Computed properties of NaAg3Ta2Sb2O12 (R3)

This crystal was modelled from Li2TaNbO6 (R-3; itself made from LiNbO3 by substitution) by replacing Nb by Sb, then replacing Li by Ag, then replacing 25% of the Ag by Na in an ordered pattern.

Method
We optimised the atoms and lattice with plane-wave PBE in VASP, keeping the symmetry. We then ran mBJ (VASP) on the result. For comparison we relaxed it with the machine-learned potential SevenNet-0.

Computing times, on virtual CPUs of a shared server
Method | k-points | One run
PBE (VASP) | 5×5×5 | 4.3 min on 2 CPUs
mBJ (VASP) | 5×5×5 | 5.6 min on 6 CPUs
SevenNet-0 | n/a | under 1 s on 1 CPU
One run is the wall time to compute the 20-atom cell from scratch, at fixed geometry with those k-points, plus any analysis of its bands, orbitals and charges, which differs between methods.

In PBE, the valence edge lies off the points of symmetry and was only roughly located, which at times puts the hole mass 10% or more off.

Structure
data_NaAg3Ta2Sb2O12
_symmetry_space_group_name_H-M 'R3'
_symmetry_Int_Tables_number 146
_cell_length_a 5.552
_cell_length_b 5.552
_cell_length_c 27.57
_cell_angle_alpha 90
_cell_angle_beta 90
_cell_angle_gamma 120
loop_
_atom_site_label
_atom_site_fract_x
_atom_site_fract_y
_atom_site_fract_z
Na1 0 0 0.1252
Ag1 0 0 0.6243
Ag2 0 0 0.3755
Ag3 0 0 0.8755
O1 0.2317 0.3291 0.207
O2 0.3291 0.2295 0.0428
O3 0.3331 0.0982 0.2917
O4 0.0007 0.4339 0.125
Sb1 0 0 0.2498
Sb2 0 0 0.7504
Ta1 0 0 0.0002
Ta2 0 0 0.4995

Stability
At 0 K, SevenNet-0 finds no imaginary vibration in a supercell of 80 atoms.

Properties
Property | Method and value
Band gap (eV) | PBE gives 1.81, mBJ gives 1.98
Formation energy (eV/atom) | PBE gives −1.624, SevenNet-0 gives −1.651
Volume per atom (Å³) | PBE gives 12.26, SevenNet-0 gives 12.34
Bulk modulus (GPa) | SevenNet-0 gives 169
Harmonic-mean hole mass (m_e) | PBE gives 2.56

In PBE the gap is nearly direct in this ordered cell; the valence edge is mainly Ag d and O p; the conduction edge is mainly Ta d, Sb s and O p.